Monoclinic BiSb2GaTe6 from first principles

The starting structure is that of Bi2Te3 (R-3m), with 1/2 of the Bi replaced by Sb and 1/4 of the Bi replaced by Ga in one ordered arrangement.

Method
HSE06+D3: hybrid DFT (VASP), gave the structure
r2SCAN+D3(BJ): meta-GGA DFT (our DFT code), relaxed for itself
r2SCAN+D3(BJ)-ATM: meta-GGA DFT (our DFT code), relaxed for itself
HSE03: hybrid DFT (our DFT code), at the HSE06+D3 geometry

Computing times, on virtual CPUs of a shared AMD EPYC server
Method | k-points | One run
HSE06+D3 (VASP) | 4×2×4 | not given
r2SCAN+D3(BJ) (our DFT code) | 7×4×7 | 2.1 min on 2 CPUs
r2SCAN+D3(BJ)-ATM (our DFT code) | 7×4×7 | 73 s on 2 CPUs
HSE03 (our DFT code) | 4×2×4 | 1.9 min on 2 CPUs
One run is the wall time to compute the 10-atom cell from scratch, at fixed geometry with those k-points, plus any analysis of its bands, orbitals and charges, which differs between methods. Semilocal runs correct the energies, forces and stresses of HSE06+D3 (VASP) and HSE03 (our DFT code) for a coarse k-mesh, and a single run's time leaves them out.

Spin-orbit coupling is left out of the properties listed below, though the crystal holds Bi, Sb and Te. HSE06+D3 (VASP): In tests on layered crystals, this functional mostly had a layer's own lattice within 1%, but put the layers 2 to 3% too far apart. HSE03 is the screened hybrid HSE with about the range that was first printed for it, which is shorter than HSE06's. The HSE06+D3 k-mesh is coarse, which can put its gap about 0.05 eV off.

Structure
The crystal is monoclinic, Cm (No. 8), with a = 21.206 Å, b = 4.279 Å, c = 7.228 Å, β = 93.3°. Its sites are Ga 2a (0.3788, 0, 0.740); Sb 2a (0.9129, 0, 0.297), 2a (0.5940, 0, 0.206); Te 2a (0.1824, 0, 0.381), 2a (0.0095, 0, 0.028), 2a (0.3420, 0, 0.087), 2a (0.6774, 0, 0.906), 2a (0.4866, 0, 0.554), 2a (0.8157, 0, 0.603); Bi 2a (0.1007, 0, 0.698).

Properties
Band gap (eV): HSE06+D3 gives 0.68, r2SCAN+D3(BJ) gives 0.45, r2SCAN+D3(BJ)-ATM gives 0.47, HSE03 gives 0.57
Formation energy (eV/atom): r2SCAN+D3(BJ) gives −0.177, r2SCAN+D3(BJ)-ATM gives −0.177
Volume per atom (Å³): HSE06+D3 gives 32.74, r2SCAN+D3(BJ) gives 33.01, r2SCAN+D3(BJ)-ATM gives 33.28

In HSE06+D3 the gap is indirect; the valence edge is mainly Te p. rVV10 in our DFT code disagrees on the band gap, giving 0.19 eV.